Crystal record: V5C4N (R-3m)

This crystal was derived from Nb5C4N (R-3m; itself made from NbC by substitution) by replacing Nb by V.

How was it computed?
The geometry is from r2SCAN (500 eV cutoff) under symmetry constraints. Values from the hybrid HSE06 and PBEsol follow a separate relaxation.

Computing times, on virtual CPUs of a shared AMD EPYC server
Method | k-points | One run
r2SCAN | 11×11×11 | 71 s on 1 CPU
PBEsol | 11×11×11 | 59 s on 1 CPU
r2SCAN (second run) | 11×11×11 | 72 s on 1 CPU
HSE06 | 10×10×10 | 30 s on 12 CPUs
PBEsol+DMFT (w2dynamics) | 14×14×14 | not given
One run is the wall time to compute the 10-atom cell from scratch, at fixed geometry with those k-points, plus any analysis of its bands, orbitals and charges, which differs between methods. DMFT's k-points and times are for primitive cells, which can have fewer atoms, and one run covers its bands and all the iterations of its loop.

The formation energy's elemental references include diamond-cubic C. HSE06 tends to make a metal's bands too wide and its moments too large, so a GGA is often nearer to measurement. The density of states is a broadened average over interpolated bands, and can be 20% or more from the value at the Fermi level itself.

Where are the atoms?
The crystal is trigonal (R-3m). Its primitive cell in extended XYZ format, in Å:
10
Lattice="2.925 0 0 -1.4625 -2.5331 0 0 1.6887 -11.9427" pbc="T T T"
C 0 -1.689 -2.377
C 1.462 0.844 -9.566
C 0 0 -7.168
C 1.462 -0.844 -4.775
N 0 0 0
V 0 0 -3.563
V 1.462 -0.844 -1.228
V 0 0 -10.714
V 1.462 -0.844 -8.38
V 1.462 0.844 -5.971

What is known of its stability?
At 0 K, PBEsol finds no imaginary vibration at the zone centre.

What does the calculation predict?
Property | Method and value
Formation energy (eV/atom) | r2SCAN gives −0.704, HSE06 gives −0.655, PBEsol gives −0.662
Volume per atom (Å³) | r2SCAN gives 8.85, HSE06 gives 8.62, PBEsol gives 8.67
Bulk modulus (GPa) | r2SCAN gives 322, PBEsol gives 330
Density of states at E_F (states/eV per atom) | r2SCAN gives 0.61, HSE06 gives 0.48, PBEsol gives 0.60
Shear modulus (GPa) | r2SCAN gives 213, PBEsol gives 219
Debye temperature from elasticity (K) | r2SCAN gives 954, PBEsol gives 964

It has no band gap in r2SCAN, and the states at the Fermi level are mainly V d. It has none in HSE06 either. Dynamical mean-field theory (PBEsol+DMFT in w2dynamics; U = 5.8 eV and J = 0.64 eV on V d; a static U of 6 eV on N p) describes the paramagnet at 600 K. Such results depend on U and J, and some true Mott insulators stay metals. The paramagnet is a Fermi liquid. It has a mass enhancement of 1.3 and no large unscreened d moment.